Relaxed structures: HfSnSi2O8

In HfSnSi2O8, every Sn atom was replaced by Ti or Ge. Each began in the structure of HfSnSi2O8, and the atoms and the lattice relaxed within its symmetry.

HfSnSi2O8 (I-4m2), relaxed in PBEsol (VASP):
{"group": "I-4m2", "cell": {"a": 6.541, "c": 6.014}, "sites": [["Hf", "2a", 0, 0, 0], ["O", "8i", 0, 0.1838, 0.3149], ["O", "8i", 0, 0.3134, 0.9307], ["Si", "2b", 0, 0, 0.5], ["Si", "2d", 0, 0.5, 0.75], ["Sn", "2c", 0, 0.5, 0.25]]}

HfSnSi2O8 (I-4m2), relaxed in LAK (VASP):
{"group": "I-4m2", "cell": {"a": 6.541, "c": 6.028}, "sites": [["Hf", "2a", 0, 0, 0], ["O", "8i", 0, 0.1845, 0.3183], ["O", "8i", 0, 0.3147, 0.9295], ["Si", "2b", 0, 0, 0.5], ["Si", "2d", 0, 0.5, 0.75], ["Sn", "2c", 0, 0.5, 0.25]]}

HfSnSi2O8 (I-4m2), relaxed in vdW-DF2 (SIESTA):
{"group": "I-4m2", "cell": {"a": 6.705, "c": 6.197}, "sites": [["Hf", "2a", 0, 0, 0], ["O", "8i", 0, 0.1807, 0.3151], ["O", "8i", 0, 0.3131, 0.9275], ["Si", "2b", 0, 0, 0.5], ["Si", "2d", 0, 0.5, 0.75], ["Sn", "2c", 0, 0.5, 0.25]]}

HfTiSi2O8 (I-4m2), relaxed in PBEsol (VASP):
{"group": "I-4m2", "cell": {"a": 6.44, "c": 5.917}, "sites": [["Hf", "2a", 0, 0, 0], ["O", "8i", 0, 0.1912, 0.3175], ["O", "8i", 0, 0.316, 0.9372], ["Si", "2b", 0, 0, 0.5], ["Si", "2d", 0, 0.5, 0.75], ["Ti", "2c", 0, 0.5, 0.25]]}

HfTiSi2O8 (I-4m2), relaxed in LAK (VASP):
{"group": "I-4m2", "cell": {"a": 6.464, "c": 5.952}, "sites": [["Hf", "2a", 0, 0, 0], ["O", "8i", 0, 0.19, 0.3201], ["O", "8i", 0, 0.3164, 0.934], ["Si", "2b", 0, 0, 0.5], ["Si", "2d", 0, 0.5, 0.75], ["Ti", "2c", 0, 0.5, 0.25]]}

HfTiSi2O8 (I-4m2), relaxed in vdW-DF2 (SIESTA):
{"group": "I-4m2", "cell": {"a": 6.566, "c": 6.086}, "sites": [["Hf", "2a", 0, 0, 0], ["O", "8i", 0, 0.1902, 0.3185], ["O", "8i", 0, 0.3162, 0.9348], ["Si", "2b", 0, 0, 0.5], ["Si", "2d", 0, 0.5, 0.75], ["Ti", "2c", 0, 0.5, 0.25]]}

HfGeSi2O8 (I-4m2), unstable to distortion according to a learned potential, relaxed in LAK (VASP):
{"group": "I-4m2", "cell": {"a": 6.36, "c": 6.023}, "sites": [["Ge", "2c", 0, 0.5, 0.25], ["Hf", "2a", 0, 0, 0], ["O", "8i", 0, 0.1937, 0.3192], ["O", "8i", 0, 0.3149, 0.9325], ["Si", "2b", 0, 0, 0.5], ["Si", "2d", 0, 0.5, 0.75]]}

HfGeSi2O8 (I-4m2), unstable to distortion according to a learned potential, relaxed in vdW-DF2 (SIESTA):
{"group": "I-4m2", "cell": {"a": 6.54, "c": 6.187}, "sites": [["Ge", "2c", 0, 0.5, 0.25], ["Hf", "2a", 0, 0, 0], ["O", "8i", 0, 0.1881, 0.3153], ["O", "8i", 0, 0.3136, 0.9308], ["Si", "2b", 0, 0, 0.5], ["Si", "2d", 0, 0.5, 0.75]]}

HfTiSi2O8 (I-4m2), held on the lattice of HfSnSi2O8, relaxed in PBEsol (VASP):
{"group": "I-4m2", "cell": {"a": 6.541, "c": 6.014}, "sites": [["Hf", "2a", 0, 0, 0], ["O", "8i", 0, 0.189, 0.3168], ["O", "8i", 0, 0.317, 0.9367], ["Si", "2b", 0, 0, 0.5], ["Si", "2d", 0, 0.5, 0.75], ["Ti", "2c", 0, 0.5, 0.25]]}

HfTiSi2O8 (I-4m2), held on the lattice of HfSnSi2O8, relaxed in LAK (VASP):
{"group": "I-4m2", "cell": {"a": 6.541, "c": 6.028}, "sites": [["Hf", "2a", 0, 0, 0], ["O", "8i", 0, 0.1885, 0.3197], ["O", "8i", 0, 0.3172, 0.9337], ["Si", "2b", 0, 0, 0.5], ["Si", "2d", 0, 0.5, 0.75], ["Ti", "2c", 0, 0.5, 0.25]]}

HfTiSi2O8 (I-4m2), held on the lattice of HfSnSi2O8, relaxed in vdW-DF2 (SIESTA):
{"group": "I-4m2", "cell": {"a": 6.705, "c": 6.197}, "sites": [["Hf", "2a", 0, 0, 0], ["O", "8i", 0, 0.1875, 0.3174], ["O", "8i", 0, 0.3174, 0.9346], ["Si", "2b", 0, 0, 0.5], ["Si", "2d", 0, 0.5, 0.75], ["Ti", "2c", 0, 0.5, 0.25]]}
